Relaxed structures: CaZn2Bi2

In CaZn2Bi2, every Ca atom was replaced by Mg, Cd or Ba. Each began in the structure of CaZn2Bi2, and the atoms and the lattice relaxed within its symmetry.

CaZn2Bi2 (P-3m1), relaxed in PBEsol (VASP):
{"group": "P-3m1", "cell": {"a": 4.537, "c": 7.491}, "sites": [["Bi", "2d", "1/3", "2/3", 0.7484], ["Ca", "1a", 0, 0, 0], ["Zn", "2d", "1/3", "2/3", 0.3716]]}

CaZn2Bi2 (P-3m1), relaxed in WC (GPAW):
{"group": "P-3m1", "cell": {"a": 4.539, "c": 7.493}, "sites": [["Bi", "2d", "1/3", "2/3", 0.7473], ["Ca", "1a", 0, 0, 0], ["Zn", "2d", "1/3", "2/3", 0.3703]]}

CaZn2Bi2 (P-3m1), relaxed in BEEF-vdW (VASP):
{"group": "P-3m1", "cell": {"a": 4.684, "c": 7.731}, "sites": [["Bi", "2d", "1/3", "2/3", 0.748], ["Ca", "1a", 0, 0, 0], ["Zn", "2d", "1/3", "2/3", 0.3701]]}

MgZn2Bi2 (P-3m1), unstable to distortion according to a learned potential, relaxed in WC (GPAW):
{"group": "P-3m1", "cell": {"a": 4.405, "c": 7.418}, "sites": [["Bi", "2d", "1/3", "2/3", 0.7688], ["Mg", "1a", 0, 0, 0], ["Zn", "2d", "1/3", "2/3", 0.3908]]}

MgZn2Bi2 (P-3m1), unstable to distortion according to a learned potential, relaxed in r2SCAN (VASP):
{"group": "P-3m1", "cell": {"a": 4.434, "c": 7.423}, "sites": [["Bi", "2d", "1/3", "2/3", 0.7682], ["Mg", "1a", 0, 0, 0], ["Zn", "2d", "1/3", "2/3", 0.389]]}

CdZn2Bi2 (P-3m1), relaxed in PBEsol (VASP):
{"group": "P-3m1", "cell": {"a": 4.355, "c": 7.702}, "sites": [["Bi", "2d", "1/3", "2/3", 0.7667], ["Cd", "1a", 0, 0, 0], ["Zn", "2d", "1/3", "2/3", 0.4055]]}

CdZn2Bi2 (P-3m1), relaxed in WC (GPAW):
{"group": "P-3m1", "cell": {"a": 4.347, "c": 7.711}, "sites": [["Bi", "2d", "1/3", "2/3", 0.7669], ["Cd", "1a", 0, 0, 0], ["Zn", "2d", "1/3", "2/3", 0.4056]]}

BaZn2Bi2 (P-3m1), relaxed in WC (GPAW):
{"group": "P-3m1", "cell": {"a": 4.68, "c": 7.975}, "sites": [["Ba", "1a", 0, 0, 0], ["Bi", "2d", "1/3", "2/3", 0.7204], ["Zn", "2d", "1/3", "2/3", 0.364]]}

BaZn2Bi2 (P-3m1), relaxed in BEEF-vdW (VASP):
{"group": "P-3m1", "cell": {"a": 4.836, "c": 8.194}, "sites": [["Ba", "1a", 0, 0, 0], ["Bi", "2d", "1/3", "2/3", 0.7228], ["Zn", "2d", "1/3", "2/3", 0.3642]]}
